Relaxed structures: P

In a sheet of strained P, one P atom in 32 was replaced by O or As. All runs used one cell of 32 atoms, in which the atoms relaxed at a fixed lattice.

A sheet of P, under +0.8% of biaxial strain in its plane, relaxed in PBE (GPAW):
32
Lattice="9.3199 6.6514 0 -9.3199 6.6514 0 0 0 15.1618" pbc="T T F"
P -0.419 1.663 6.528
P -1.911 3.326 6.528
P 2.749 3.326 6.528
P -5.079 4.989 6.528
P -0.419 4.989 6.528
P 4.241 4.989 6.528
P -6.571 6.651 6.528
P -1.911 6.651 6.528
P 2.749 6.651 6.528
P 7.409 6.651 6.528
P -5.079 8.314 6.528
P -0.419 8.314 6.528
P 4.241 8.314 6.528
P -1.911 9.977 6.528
P 2.749 9.977 6.528
P -0.419 11.64 6.528
P 0.419 1.663 8.634
P -2.749 3.326 8.634
P 1.911 3.326 8.634
P -4.241 4.989 8.634
P 0.419 4.989 8.634
P 5.079 4.989 8.634
P -7.409 6.651 8.634
P -2.749 6.651 8.634
P 1.911 6.651 8.634
P 6.571 6.651 8.634
P -4.241 8.314 8.634
P 0.419 8.314 8.634
P 5.079 8.314 8.634
P -2.749 9.977 8.634
P 1.911 9.977 8.634
P 0.419 11.64 8.634

O substituting for P in a sheet of P, under +0.8% of biaxial strain in its plane, 1 in 32, relaxed in PBE (GPAW):
32
Lattice="9.3199 6.6514 0 -9.3199 6.6514 0 0 0 15.1618" pbc="T T F"
P -0.751 1.663 6.153
P -2.089 3.341 6.478
P 2.789 3.275 6.521
P -0.471 4.898 6.488
P -1.886 6.636 6.547
P 7.231 6.637 6.478
P -6.531 6.702 6.521
P -4.974 8.314 6.483
P -1.886 9.993 6.547
P -0.471 11.731 6.488
P -5.103 4.983 6.586
P 4.217 4.994 6.586
P 2.696 6.625 6.569
P -0.403 8.314 6.588
P 4.158 8.314 6.606
P 2.696 10.004 6.569
O 1.204 1.663 8.566
P -2.797 3.307 8.644
P 0.406 4.787 8.587
P 6.523 6.67 8.644
P -4.194 8.314 8.615
P 0.406 11.841 8.587
P 2.056 3.162 8.656
P -4.257 4.999 8.691
P 5.063 4.978 8.691
P -2.726 6.632 8.653
P 1.841 6.553 8.667
P -7.264 6.815 8.656
P 0.381 8.314 8.701
P 5.021 8.314 8.702
P -2.726 9.997 8.653
P 1.841 10.075 8.667

As substituting for P in a sheet of P, under +0.8% of biaxial strain in its plane, 1 in 32, relaxed in PBE (GPAW):
32
Lattice="9.3199 6.6514 0 -9.3199 6.6514 0 0 0 15.1618" pbc="T T F"
P -0.436 1.663 6.535
P -1.915 3.333 6.503
P -5.083 4.993 6.518
P -0.415 4.989 6.525
P 4.237 4.984 6.518
P -1.912 6.647 6.521
P 7.405 6.644 6.503
P 2.753 6.654 6.508
P -5.096 8.314 6.54
P -0.426 8.314 6.512
P 4.246 8.314 6.503
P -1.912 9.981 6.521
P 2.753 9.975 6.508
P -0.415 11.639 6.525
P 2.735 3.328 6.561
P -6.584 6.649 6.561
P -2.755 3.328 8.604
P -4.245 4.989 8.624
P 0.435 5.013 8.634
P 5.075 4.989 8.624
P -2.75 6.649 8.627
P 6.565 6.649 8.604
P 1.913 6.671 8.613
P -4.238 8.314 8.634
P 0.417 8.314 8.613
P 5.078 8.314 8.609
P -2.75 9.98 8.627
P 1.913 9.958 8.613
P 0.435 11.616 8.634
P 1.964 3.4 8.683
P -7.355 6.577 8.683
As 0.362 1.663 8.8
